Relaxed structures from a DFT study of interstitial Si in BN (P63/mmc)

They can include metastable forms and reference structures, such as a clean host or a free molecule. Learned potentials proposed many of the starting structures, and made any amorphous part.

A periodic cell (B100N100Si, charge +1, net moment 1 μB), relaxed in r2SCAN+rVV10:
201
Lattice="12.5026 0 0 6.2513 10.8276 0 0 0 13.0573" pbc="T T T"
B 12.503 1.491 1.099
N 12.503 2.916 1.18
N 6.252 9.322 1.153
B 17.501 10.043 1.243
N 1.234 0.697 1.263
N 11.267 0.697 1.251
B 7.504 10.043 1.256
B 2.514 1.434 1.433
B 9.986 1.436 1.425
B 11.251 3.612 1.397
B 13.756 3.612 1.391
B 6.252 7.892 1.389
N 16.258 9.36 1.432
N 8.762 0.703 1.546
N 2.492 2.866 1.481
N 10.012 2.867 1.486
N 13.754 5.04 1.54
N 5.001 7.189 1.503
N 7.502 7.189 1.521
B 8.75 7.911 1.537
B 16.255 7.91 1.512
N 8.746 9.36 1.456
B 15.006 10.083 1.538
N 3.74 0.702 1.558
B 5.001 1.424 1.625
B 7.502 1.425 1.624
N 4.997 2.864 1.639
N 7.506 2.865 1.645
B 3.75 3.589 1.59
B 8.753 3.589 1.599
N 3.749 5.029 1.605
N 6.252 5.027 1.626
N 8.755 5.029 1.629
N 11.253 5.04 1.553
B 5.001 5.746 1.592
B 7.502 5.747 1.604
B 10.001 5.757 1.61
B 12.504 5.763 1.571
B 15.006 5.757 1.595
N 10 7.2 1.626
N 12.503 7.204 1.636
N 15.006 7.2 1.599
B 11.251 7.922 1.64
B 13.755 7.923 1.623
N 11.247 9.368 1.638
N 13.758 9.368 1.625
B 9.998 10.083 1.555
B 12.503 10.088 1.649
N 6.252 0.703 1.653
B 6.251 3.586 1.653
Si 12.476 0.563 3.072
B 6.252 0.727 4.909
N 4.998 1.449 4.931
N 7.505 1.449 4.927
B 5 2.894 4.922
B 7.503 2.893 4.912
N 6.251 3.615 4.887
N 8.756 3.613 4.929
B 3.75 5.06 4.926
B 6.251 5.06 4.895
B 8.753 5.059 4.896
N 5.001 5.784 4.913
N 7.502 5.784 4.894
N 10.003 5.779 4.891
N 12.502 5.778 4.925
N 15.002 5.78 4.922
B 10.002 7.225 4.904
B 12.503 7.224 4.891
B 15.003 7.225 4.928
N 11.251 7.947 4.886
N 13.753 7.947 4.903
B 11.252 9.389 4.918
B 13.753 9.39 4.928
N 12.502 10.112 4.898
B 3.751 0.728 5.03
B 8.751 0.727 5.032
N 3.747 3.613 4.952
B 11.254 5.057 4.952
B 13.752 5.058 4.97
B 5.001 7.226 4.985
B 7.501 7.226 4.969
N 8.75 7.951 4.964
N 16.254 7.95 4.992
N 9.999 10.113 4.997
N 15.006 10.113 5.01
B 2.501 2.897 5.075
B 10.002 2.896 5.06
N 11.255 3.612 5.077
N 13.75 3.612 5.091
N 6.251 7.952 5.056
B 8.756 9.388 5.085
B 16.249 9.387 5.104
N 2.498 1.449 5.166
N 10.004 1.449 5.163
B 12.503 2.902 5.229
B 6.251 9.38 5.25
N 7.507 10.109 5.298
N 17.497 10.109 5.312
B 1.266 0.731 5.381
B 11.237 0.732 5.387
N 12.503 1.46 5.484
N 3.751 0.704 8.228
N 6.25 0.703 8.182
N 8.75 0.703 8.227
B 5.001 1.426 8.195
B 7.499 1.426 8.191
N 2.5 2.87 8.244
N 5 2.87 8.186
N 7.501 2.869 8.176
N 10.001 2.869 8.232
B 3.751 3.592 8.202
B 6.25 3.592 8.168
B 8.751 3.591 8.186
B 11.251 3.592 8.239
B 13.752 3.592 8.249
N 3.75 5.035 8.186
N 6.252 5.035 8.163
N 8.751 5.035 8.164
N 11.251 5.035 8.197
N 13.752 5.035 8.208
B 5.001 5.756 8.178
B 7.501 5.757 8.164
B 10.001 5.757 8.169
B 12.501 5.757 8.188
B 15.002 5.757 8.191
N 5.001 7.2 8.2
N 7.502 7.201 8.189
N 10.001 7.2 8.167
N 12.501 7.2 8.167
N 15.002 7.201 8.187
B 6.251 7.92 8.22
B 8.752 7.921 8.195
B 11.252 7.922 8.168
B 13.751 7.921 8.179
B 16.252 7.92 8.21
N 8.753 9.365 8.237
N 11.251 9.366 8.179
N 13.752 9.365 8.186
N 16.252 9.365 8.246
B 10.002 10.087 8.216
B 12.501 10.087 8.18
B 15.001 10.087 8.225
N 1.252 0.704 8.301
N 11.25 0.703 8.301
B 2.502 1.427 8.262
B 9.998 1.426 8.258
B 12.502 1.427 8.301
N 12.501 2.87 8.286
N 6.252 9.365 8.273
B 7.503 10.086 8.275
B 17.502 10.085 8.28
B 1.253 0.726 11.328
B 11.25 0.727 11.325
N 12.503 1.449 11.334
B 12.503 2.898 11.338
N 6.252 7.943 11.333
B 6.252 9.386 11.325
N 7.503 10.111 11.334
N 17.503 10.111 11.33
B 3.754 0.726 11.39
B 6.252 0.727 11.428
B 8.75 0.727 11.388
N 2.501 1.448 11.368
N 5.002 1.449 11.424
N 7.502 1.449 11.422
N 10.002 1.449 11.366
B 2.502 2.894 11.368
B 5.002 2.893 11.415
B 7.502 2.893 11.416
B 10.001 2.895 11.367
N 3.751 3.614 11.4
N 6.252 3.614 11.423
N 8.752 3.615 11.406
N 11.251 3.616 11.352
N 13.754 3.616 11.35
B 3.752 5.059 11.394
B 6.252 5.058 11.401
B 8.752 5.059 11.403
B 11.252 5.06 11.383
B 13.754 5.06 11.381
N 5.002 5.779 11.389
N 7.502 5.779 11.396
N 10.002 5.78 11.405
N 12.502 5.78 11.397
N 15.004 5.78 11.395
B 5.002 7.221 11.359
B 7.502 7.221 11.364
B 10.003 7.223 11.408
B 12.503 7.224 11.418
B 15.003 7.223 11.396
N 8.752 7.945 11.382
N 11.253 7.945 11.425
N 13.754 7.945 11.417
N 16.254 7.945 11.371
B 8.755 9.387 11.369
B 11.254 9.388 11.422
B 13.753 9.388 11.415
B 16.252 9.387 11.357
N 10.003 10.111 11.398
N 12.504 10.111 11.432
N 15.003 10.111 11.39

A periodic cell (B48N48Si, charge +2), relaxed in r2SCAN+rVV10:
97
Lattice="3.7508 -6.4965 6.5286 -7.5016 0 6.5286 -5.001 -8.662 0" pbc="T T T"
B -5.005 -7.169 1.246
N -3.757 -7.936 1.328
N -0.001 -1.433 1.336
B -1.287 -0.737 1.259
B -2.479 -7.202 1.499
B -3.745 -5.039 1.527
B -2.503 -2.889 1.527
B 0.002 -2.906 1.5
N -2.502 -5.772 1.556
B -1.247 -5.049 1.611
N -3.749 -3.604 1.588
N -1.249 -3.602 1.558
Si -4.987 -8.626 3.229
N -8.747 -9.35 4.945
N -0.004 -7.184 4.9
B -0.001 -5.742 4.916
N 1.25 -5.018 4.89
B -6.251 -3.574 4.891
B -3.753 -3.575 4.947
N -4.998 -2.856 4.884
B -4.999 -1.414 4.867
B -3.749 -12.244 4.975
N -2.503 -11.515 4.951
B -7.521 -10.084 5.048
B -2.48 -10.085 5.05
N -1.253 -9.351 4.973
B -8.757 -7.907 4.963
B -1.243 -7.908 4.999
B -7.507 -5.735 4.988
B -2.5 -5.736 5.031
N -6.252 -5.021 4.98
N -3.752 -5.021 5.008
N -1.252 -5.022 4.965
B -1.254 -3.585 5.016
N -2.497 -2.854 4.992
N -5.002 -11.521 5.096
N -7.505 -7.184 5.087
N -2.496 -7.184 5.12
B -5.004 -5.719 5.082
N -6.251 -9.351 5.221
N -3.751 -9.352 5.227
N -4.999 -7.185 5.242
B -5.003 -10.108 5.279
B -6.282 -7.89 5.277
B -3.719 -7.892 5.3
B -11.216 -9.402 7.79
N -2.498 -14.432 7.864
B -3.774 -13.695 8.042
N -1.251 -12.257 7.967
N -9.996 -10.104 7.985
N 1.243 -7.938 7.964
N -3.749 -12.267 8.137
B -2.505 -11.535 8.104
B -8.744 -9.378 8.115
N -8.757 -7.935 8.136
B -0.009 -7.212 8.089
N 0.002 -5.769 8.119
N -6.253 -3.602 8.119
B -4.996 -2.891 8.1
N -6.252 -12.265 8.228
B -7.503 -11.544 8.218
B -5.005 -11.543 8.224
N -7.505 -10.098 8.214
N -2.499 -10.101 8.199
B -1.249 -9.376 8.169
N -1.248 -7.934 8.187
B -7.501 -7.21 8.224
B -2.5 -7.211 8.244
N -7.505 -5.768 8.21
N -2.499 -5.769 8.24
B -6.252 -5.05 8.207
B -3.75 -5.047 8.237
B -1.254 -5.044 8.203
N -3.753 -3.603 8.195
N -5 -10.101 8.261
B -6.253 -9.379 8.271
B -3.749 -9.377 8.264
N -6.255 -7.935 8.269
N -3.752 -7.934 8.271
B -5.003 -7.21 8.283
N -5.003 -5.766 8.251
B -3.751 -7.91 11.345
B -7.5 -14.405 11.352
N -8.752 -13.681 11.367
N -6.249 -13.685 11.402
B -8.748 -12.236 11.397
B -6.25 -12.239 11.4
N -7.5 -11.517 11.392
N -5 -11.518 11.424
B -7.5 -10.075 11.418
B -5.003 -10.073 11.388
N -6.253 -9.352 11.384
N -3.75 -9.353 11.38
B -6.256 -7.91 11.379
N -5.003 -7.187 11.359
N -2.498 -7.188 11.361
B -5.002 -5.743 11.36

A periodic cell (B48N48Si, charge +1, net moment 1 μB), relaxed in r2SCAN+rVV10 with forces of up to 0.14 eV/Å left:
97
Lattice="3.7508 -6.4965 6.5286 -7.5016 0 6.5286 -5.001 -8.662 0" pbc="T T T"
B -2.49 -7.211 1.735
N -2.492 -5.767 1.722
B -3.743 -5.041 1.748
B -1.242 -5.045 1.651
N -3.746 -3.596 1.719
N -1.243 -3.602 1.686
B -2.494 -2.877 1.72
B 0.007 -2.882 1.668
N -2.499 -1.432 1.734
B -3.741 -9.381 1.753
N -6.252 -7.931 1.794
N -3.743 -7.935 1.783
B -4.995 -7.21 1.802
N -4.997 -5.764 1.771
N 0.007 -1.44 1.756
B -1.246 -0.715 1.781
B -3.763 -7.935 4.821
N -5.014 -7.213 4.798
N -2.51 -7.212 4.817
B -5.018 -5.768 4.791
B -2.513 -5.768 4.808
N -6.27 -5.044 4.83
N -3.764 -5.044 4.781
B -3.765 -3.601 4.833
B -7.515 -10.1 4.899
B -5.018 -10.097 4.905
N -6.266 -9.375 4.871
N -3.764 -9.378 4.893
N -1.265 -9.38 4.95
B -6.267 -7.933 4.85
B -1.264 -7.934 4.9
N -7.519 -7.211 4.902
B -7.519 -5.768 4.892
N -1.264 -5.044 4.888
B -6.266 -3.604 4.917
B -1.266 -3.6 4.901
N -5.016 -2.882 4.918
N -2.515 -2.88 4.858
N -5.018 -11.54 4.977
B -2.519 -10.095 4.988
N -8.765 -9.38 4.989
B -8.76 -7.938 5.016
N -0.011 -7.206 4.991
B 1.226 -7.932 5.055
B -0.031 -5.762 5.057
B -5.005 -1.449 5.068
B -3.785 -12.253 5.163
N -2.521 -11.54 5.163
N -10.005 -7.21 5.162
B -1.269 -12.225 5.284
N 1.194 -5.031 5.321
N -6.248 -0.741 5.306
B 2.421 -5.76 5.433
B -3.736 -5.036 7.65
N -5.004 -5.768 7.652
N -2.478 -5.764 7.717
B -5.003 -7.22 7.817
N -3.745 -7.926 7.924
B -2.484 -7.213 7.887
B -6.255 -5.042 7.901
N -3.744 -3.606 7.892
B -7.489 -11.54 8.028
N -6.243 -7.93 8.004
B -1.239 -5.042 7.984
N -6.245 -3.606 8.046
B -4.999 -2.879 8.047
N -6.245 -12.264 8.067
N -7.494 -10.102 8.131
N -4.994 -10.091 8.144
B -6.244 -9.375 8.1
B -3.743 -9.371 8.106
N -1.249 -7.925 8.093
B -7.495 -7.211 8.082
N -7.492 -5.766 8.054
B -4.996 -11.536 8.177
N -9.992 -10.109 8.211
N -2.497 -10.089 8.204
B -8.743 -9.379 8.185
B -1.245 -9.37 8.189
N -8.741 -7.935 8.201
B 0.002 -7.206 8.181
N -0.004 -5.763 8.175
B -3.754 -13.703 8.274
N -3.75 -12.258 8.266
B -2.498 -11.534 8.274
Si -3.995 -5.609 10.008
N -5.021 -11.542 11.491
B -7.518 -10.093 11.543
B -5.018 -10.1 11.516
N -6.265 -9.369 11.525
N -3.767 -9.375 11.548
B -6.262 -12.265 11.615
N -7.52 -11.542 11.652
B -3.748 -7.954 11.739
B -7.478 -14.45 11.835
N -5.009 -7.198 11.753
N -8.77 -13.708 11.961

A periodic cell (B48N48Si, net moment 2 μB), relaxed in r2SCAN+rVV10:
97
Lattice="3.7508 -6.4965 6.5286 -7.5016 0 6.5286 -5.001 -8.662 0" pbc="T T T"
N -3.731 -7.94 1.137
B -4.994 -7.209 1.066
B -1.245 -0.716 1.338
N -2.498 -5.771 1.441
B -3.744 -5.043 1.359
N 0.007 -1.435 1.414
N -3.743 -3.608 1.527
N -2.489 -1.435 1.509
B -1.249 -5.049 1.594
N -1.244 -3.603 1.59
B -2.492 -2.881 1.553
B 0.006 -2.877 1.574
Si -4.991 -7.252 3.522
N -2.516 -11.555 4.839
N 1.233 -5.057 4.803
B -3.767 -12.277 4.868
N -1.267 -9.39 4.945
N -0.012 -7.224 4.908
B -0.015 -5.781 4.901
B -5.011 -1.455 4.897
N -5.015 -11.559 4.983
B -2.515 -10.12 4.997
N -8.764 -9.391 4.966
B -8.77 -7.945 4.985
B -1.258 -7.946 5.031
N -1.263 -5.061 5.002
B -6.27 -3.614 5.019
B -1.264 -3.618 5.003
N -5.014 -2.898 4.982
N -2.513 -2.897 5.03
B -7.518 -10.118 5.073
B -7.528 -5.776 5.113
B -3.762 -3.615 5.077
B -5.015 -10.128 5.158
N -6.272 -9.413 5.235
N -3.756 -9.418 5.216
N -7.538 -7.22 5.184
N -2.489 -7.222 5.234
B -2.504 -5.778 5.172
N -6.282 -5.045 5.199
N -3.753 -5.048 5.236
B -6.293 -7.964 5.259
B -3.736 -7.967 5.269
B -5.017 -5.755 5.264
N -5.017 -7.228 5.507
N -2.506 -14.436 7.651
N -1.243 -12.249 7.67
B -3.745 -13.711 7.891
B -2.49 -11.541 7.918
B -11.242 -9.378 7.891
B -9.995 -7.215 7.914
N -3.739 -12.268 7.985
N -10.003 -10.096 8.092
N -2.488 -10.111 8.133
B -1.24 -9.382 8.133
N -8.758 -7.934 8.132
B 0.011 -7.213 8.105
N 0.014 -5.768 8.077
N -6.241 -12.268 8.204
B -7.495 -11.544 8.24
B -4.988 -11.549 8.158
N -7.501 -10.1 8.249
B -8.751 -9.377 8.159
B -3.739 -9.386 8.243
N -1.236 -7.939 8.208
B -7.505 -7.215 8.239
N -7.503 -5.77 8.232
B -1.238 -5.049 8.186
N -6.25 -3.6 8.201
N -3.747 -3.602 8.248
B -4.998 -2.878 8.189
N -4.992 -10.108 8.255
B -6.247 -9.383 8.28
N -6.252 -7.938 8.313
N -3.741 -7.941 8.308
B -4.996 -7.217 8.318
B -2.489 -7.217 8.262
N -4.998 -5.77 8.305
N -2.49 -5.771 8.261
B -6.25 -5.046 8.258
B -3.744 -5.048 8.277
B -7.511 -14.445 11.302
N -8.764 -13.721 11.27
B -8.766 -12.275 11.305
N -7.514 -11.553 11.317
B -3.763 -7.947 11.343
N -5.015 -7.225 11.315
N -2.51 -7.228 11.33
B -5.017 -5.78 11.296
N -6.261 -13.721 11.354
B -6.265 -12.277 11.367
B -7.519 -10.11 11.378
B -5.015 -10.112 11.412
N -6.266 -9.39 11.377
N -3.765 -9.39 11.423
B -6.265 -7.947 11.37
N -5.016 -11.555 11.457

A periodic cell (B48N48Si, charge +2), relaxed in HSE06:
97
Lattice="3.7508 -6.4965 6.5286 -7.5016 0 6.5286 -5.001 -8.662 0" pbc="T T T"
B -1.238 -5.033 1.704
N -1.249 -3.594 1.699
B -2.493 -2.875 1.742
B 0.004 -2.883 1.692
N -2.496 -5.756 1.847
N -3.75 -3.6 1.785
N -2.494 -1.425 1.771
N 0.001 -1.432 1.829
B -3.747 -9.397 1.881
B -2.473 -7.19 1.894
B -3.724 -5.019 1.924
B -1.251 -0.737 1.904
N -6.219 -7.907 2.043
N -3.785 -7.905 2.041
N -5.001 -5.794 2.06
B -5.003 -7.207 2.771
N -5.001 -7.225 4.408
N 1.255 -5.064 4.744
B -3.748 -12.284 4.784
N -2.495 -11.566 4.754
B -6.291 -7.97 4.775
B -3.71 -7.972 4.771
B -5.002 -5.737 4.785
N -4.998 -11.559 4.89
B -7.512 -10.116 4.939
B -4.999 -10.124 4.88
B -2.487 -10.127 4.85
N -8.757 -9.391 4.904
N -6.251 -9.388 4.885
N -3.747 -9.393 4.856
N -1.248 -9.398 4.884
B -8.768 -7.954 4.859
B -1.237 -7.958 4.904
N -7.503 -7.229 4.859
N -2.501 -7.231 4.876
N 0.003 -7.229 4.884
B -7.512 -5.779 4.874
B -2.492 -5.78 4.903
B 0.006 -5.787 4.853
N -6.25 -5.061 4.877
N -3.754 -5.061 4.893
N -1.248 -5.063 4.915
B -6.256 -3.605 4.915
B -1.25 -3.618 4.928
N -5.004 -2.891 4.929
B -5.01 -1.446 4.872
B -3.754 -3.605 4.951
N -2.501 -2.894 4.96
Si -1.251 -13.684 7.199
N -5.001 -5.76 8.021
N -2.493 -5.759 8.049
B -3.749 -5.035 8.045
N -6.253 -12.252 8.127
B -7.508 -11.529 8.094
N -7.51 -10.083 8.122
N -5.005 -10.087 8.145
B -6.258 -9.363 8.114
N -6.256 -7.921 8.083
N -3.748 -7.928 8.074
B -7.501 -7.197 8.149
B -5.001 -7.202 8.064
B -2.498 -7.202 8.093
N -7.504 -5.757 8.136
B -6.249 -5.038 8.082
B -1.251 -5.032 8.131
N -6.254 -3.592 8.124
N -3.755 -3.588 8.056
B -5.004 -2.873 8.126
B -5.016 -11.524 8.201
N -10.013 -10.082 8.232
B -8.754 -9.365 8.201
B -3.756 -9.367 8.159
N -8.763 -7.918 8.249
N -1.243 -7.928 8.167
B 0.001 -7.203 8.238
N 0.011 -5.755 8.243
N -2.499 -10.098 8.269
B -1.249 -9.366 8.253
B -3.779 -13.684 8.417
N -3.758 -12.25 8.356
B -2.528 -11.515 8.433
N -8.753 -13.727 10.929
B -7.509 -14.446 11.135
B -8.749 -12.288 11.133
B -5 -5.785 11.123
N -6.26 -13.727 11.289
B -6.255 -12.283 11.316
N -7.504 -11.565 11.28
B -3.754 -7.948 11.312
N -5.001 -7.224 11.268
N -2.505 -7.222 11.283
N -5.004 -11.561 11.41
B -7.497 -10.121 11.377
B -5.002 -10.113 11.416
N -6.251 -9.395 11.414
N -3.752 -9.389 11.418
B -6.248 -7.951 11.373

A periodic cell (B48N48Si, charge +1, net moment 1 μB), relaxed in HSE06:
97
Lattice="3.7508 -6.4965 6.5286 -7.5016 0 6.5286 -5.001 -8.662 0" pbc="T T T"
B -5 -7.15 1.166
N 0.002 -1.483 1.208
N -3.769 -7.947 1.322
B -1.252 -0.761 1.289
B -3.747 -5.033 1.432
B -2.491 -7.21 1.492
N -2.51 -5.778 1.514
N -3.745 -3.602 1.547
N -1.25 -3.619 1.517
B -2.494 -2.891 1.511
N -2.496 -1.444 1.464
B -1.251 -5.058 1.587
Si -5.041 -8.12 3.093
B -3.753 -12.24 4.927
N -2.504 -11.514 4.905
N -0.004 -7.19 4.902
B -0.005 -5.745 4.909
N 1.247 -5.022 4.864
B -6.249 -3.588 4.919
N -4.999 -2.864 4.919
B -4.996 -1.421 4.89
N -5.001 -11.517 5.032
B -2.498 -10.078 5.035
N -8.746 -9.358 4.976
N -1.254 -9.355 4.965
B -8.749 -7.917 4.985
B -1.249 -7.913 5.005
B -7.5 -5.746 5.021
N -6.246 -5.032 5.042
N -1.255 -5.024 4.971
B -3.751 -3.583 4.993
B -1.252 -3.58 5.004
N -2.501 -2.858 5.012
B -7.505 -10.081 5.086
N -7.5 -7.192 5.124
N -2.5 -7.191 5.147
B -2.502 -5.744 5.073
N -3.754 -5.028 5.084
B -5.001 -10.088 5.208
N -3.746 -9.355 5.244
B -5.001 -5.742 5.198
N -6.256 -9.358 5.277
B -6.269 -7.909 5.349
B -3.734 -7.908 5.347
N -5.002 -7.185 5.443
N -2.485 -14.439 7.832
N -1.252 -12.224 7.785
B -11.249 -9.426 7.845
B -3.765 -13.699 8.006
B -2.501 -11.526 8.007
N -10.008 -10.111 8.043
B -7.499 -2.913 7.961
N -3.743 -12.268 8.082
B -1.244 -9.377 8.147
B 0.005 -7.216 8.102
N 0.011 -5.769 8.115
N -6.254 -3.618 8.108
B -5.004 -2.897 8.125
N -6.249 -12.269 8.226
B -7.505 -11.548 8.237
B -5.001 -11.546 8.205
N -7.51 -10.104 8.246
N -2.497 -10.098 8.168
B -8.757 -9.387 8.156
N -8.767 -7.94 8.158
N -1.24 -7.936 8.198
B -7.508 -7.219 8.24
N -7.508 -5.778 8.21
B -6.253 -5.057 8.217
B -1.249 -5.048 8.204
N -3.754 -3.608 8.22
N -5.001 -10.106 8.271
B -6.255 -9.384 8.286
B -3.749 -9.381 8.262
N -6.258 -7.939 8.302
N -3.745 -7.938 8.301
B -5.001 -7.218 8.308
B -2.493 -7.214 8.262
N -5.003 -5.775 8.29
N -2.496 -5.771 8.256
B -3.751 -5.052 8.263
B -7.497 -14.413 11.346
N -8.75 -13.685 11.345
B -3.75 -7.917 11.345
N -5.004 -7.191 11.344
B -5.003 -5.746 11.341
N -6.245 -13.691 11.401
B -8.753 -12.237 11.37
B -6.248 -12.246 11.39
N -7.499 -11.521 11.369
N -4.996 -11.527 11.424
B -7.503 -10.077 11.404
B -4.997 -10.082 11.381
N -6.25 -9.36 11.378
N -3.745 -9.362 11.367
B -6.255 -7.916 11.374
N -2.495 -7.194 11.354

A periodic cell (B48N48Si, net moment 2 μB), relaxed in HSE06:
97
Lattice="3.7508 -6.4965 6.5286 -7.5016 0 6.5286 -5.001 -8.662 0" pbc="T T T"
B -5.003 -7.225 1.097
N -3.742 -7.954 1.178
N -2.504 -5.785 1.45
B -3.75 -5.058 1.375
N -0.002 -1.448 1.438
B -1.254 -0.731 1.366
N -3.751 -3.622 1.529
N -2.498 -1.451 1.519
B -1.255 -5.062 1.589
N -1.251 -3.616 1.588
B -2.5 -2.897 1.554
B -0.001 -2.891 1.577
Si -4.958 -7.203 3.51
N 1.247 -5.033 4.823
B -3.754 -12.252 4.878
N -2.502 -11.532 4.853
N -1.254 -9.365 4.945
N 0.001 -7.199 4.915
B 0 -5.757 4.911
B -4.999 -1.43 4.898
N -5.003 -11.534 4.976
B -2.502 -10.095 4.991
N -8.751 -9.367 4.957
B -8.754 -7.921 4.975
B -1.245 -7.921 5.027
N -1.248 -5.035 5.004
B -6.256 -3.588 5.01
B -1.253 -3.592 4.999
N -5 -2.872 4.978
N -2.501 -2.87 5.021
B -7.503 -10.091 5.052
B -5.001 -10.1 5.128
N -7.521 -7.194 5.148
B -7.513 -5.749 5.091
B -3.748 -3.591 5.068
N -6.256 -9.383 5.19
N -3.744 -9.388 5.181
B -6.277 -7.936 5.224
B -3.726 -7.938 5.239
N -2.478 -7.197 5.21
B -2.489 -5.753 5.159
B -5.003 -5.731 5.235
N -6.266 -5.02 5.17
N -3.738 -5.024 5.214
N -5.005 -7.203 5.474
N -2.511 -14.45 7.7
N -1.251 -12.266 7.706
B -3.753 -13.726 7.918
B -2.5 -11.556 7.935
B -11.251 -9.393 7.915
B -10.002 -7.229 7.928
N -3.747 -12.283 8.001
N -10.008 -10.109 8.096
N -2.496 -10.123 8.125
B -1.248 -9.395 8.127
N -8.762 -7.947 8.121
B 0.003 -7.227 8.108
N 0.005 -5.783 8.088
N -6.248 -12.28 8.201
B -7.503 -11.558 8.232
B -4.996 -11.561 8.155
N -7.507 -10.114 8.231
N -5 -10.119 8.235
B -8.756 -9.39 8.151
B -3.746 -9.4 8.223
N -1.244 -7.952 8.197
B -7.51 -7.227 8.217
N -7.51 -5.783 8.216
B -6.257 -5.059 8.245
B -1.246 -5.062 8.188
N -6.256 -3.613 8.195
N -3.755 -3.614 8.243
B -5.006 -2.891 8.187
B -6.253 -9.394 8.257
N -3.748 -7.955 8.287
N -6.258 -7.95 8.286
B -5.002 -7.228 8.296
B -2.497 -7.23 8.25
N -5.004 -5.781 8.292
N -2.497 -5.784 8.255
B -3.751 -5.06 8.269
B -7.499 -14.419 11.321
N -8.753 -13.697 11.294
B -8.752 -12.251 11.327
N -7.501 -11.527 11.337
B -3.748 -7.923 11.35
N -5.001 -7.203 11.325
N -2.496 -7.202 11.341
B -5.005 -5.759 11.315
N -6.248 -13.698 11.367
B -6.253 -12.254 11.378
B -7.505 -10.083 11.389
B -5.001 -10.088 11.415
N -6.251 -9.366 11.383
N -3.752 -9.365 11.423
B -6.252 -7.922 11.376
N -5.004 -11.531 11.456

A periodic cell (B48N48Si, charge -1, net moment 1 μB), relaxed in HSE06:
97
Lattice="3.7508 -6.4965 6.5286 -7.5016 0 6.5286 -5.001 -8.662 0" pbc="T T T"
B -5.001 -7.227 1.146
N -3.739 -7.955 1.203
B -3.752 -5.061 1.39
B -1.252 -0.728 1.383
N -2.505 -5.786 1.461
N -3.748 -3.622 1.536
N -2.497 -1.452 1.527
N 0 -1.448 1.455
B -1.254 -5.065 1.587
N -1.25 -3.619 1.592
B -2.497 -2.897 1.562
B 0 -2.89 1.582
Si -5.061 -7.157 3.577
N -2.504 -11.529 4.849
N 1.248 -5.035 4.823
B -3.752 -12.254 4.88
N -1.254 -9.363 4.936
N 0.001 -7.2 4.91
B 0 -5.757 4.912
B -4.993 -1.431 4.911
N -4.996 -11.542 4.987
B -2.509 -10.087 4.979
N -8.751 -9.368 4.966
B -8.748 -7.914 4.984
B -6.237 -7.937 5.047
B -1.253 -7.916 5.014
N -1.238 -5.034 5.015
B -6.256 -3.6 5.017
B -1.249 -3.592 5.015
N -5 -2.871 4.987
N -2.496 -2.874 5.049
B -7.493 -10.094 5.072
B -5.01 -10.103 5.125
N -7.531 -7.193 5.133
B -7.509 -5.754 5.085
B -4.98 -5.761 5.07
B -3.742 -3.597 5.089
N -6.257 -9.407 5.195
N -3.748 -9.387 5.16
B -3.74 -7.929 5.237
N -2.48 -7.194 5.191
B -2.49 -5.744 5.158
N -6.272 -5.016 5.152
N -3.717 -5.012 5.222
N -4.999 -7.206 5.524
N -2.514 -14.452 7.703
N -1.251 -12.265 7.706
B -3.75 -13.726 7.923
B -2.496 -11.557 7.936
B -11.251 -9.389 7.938
B -10.002 -7.23 7.946
N -3.747 -12.282 8.001
N -10.009 -10.11 8.112
N -2.495 -10.123 8.12
B -1.246 -9.398 8.129
N -8.761 -7.948 8.129
B 0.004 -7.228 8.114
N 0.006 -5.784 8.088
N -6.248 -12.282 8.2
B -7.502 -11.556 8.229
B -4.996 -11.561 8.152
N -7.507 -10.113 8.231
N -4.997 -10.12 8.227
B -8.757 -9.39 8.156
B -6.252 -9.393 8.239
B -3.746 -9.398 8.213
N -1.243 -7.954 8.195
B -7.506 -7.228 8.198
B -2.495 -7.231 8.242
N -7.507 -5.783 8.203
N -2.496 -5.785 8.249
B -6.252 -5.061 8.223
B -1.245 -5.064 8.186
N -6.256 -3.613 8.193
N -3.753 -3.614 8.242
B -5.005 -2.892 8.189
N -6.257 -7.951 8.273
N -3.745 -7.954 8.274
B -5.003 -7.229 8.26
N -5.002 -5.783 8.278
B -3.752 -5.061 8.251
B -7.497 -14.421 11.334
N -8.752 -13.697 11.298
B -8.756 -12.251 11.331
N -7.506 -11.528 11.341
N -5.001 -7.2 11.329
B -5.004 -5.756 11.318
N -6.255 -13.693 11.383
B -6.253 -12.251 11.391
B -7.508 -10.084 11.388
B -5.004 -10.086 11.428
N -6.256 -9.362 11.388
N -3.756 -9.363 11.439
B -6.253 -7.92 11.375
B -3.75 -7.926 11.361
N -2.499 -7.203 11.352
N -5.01 -11.526 11.475
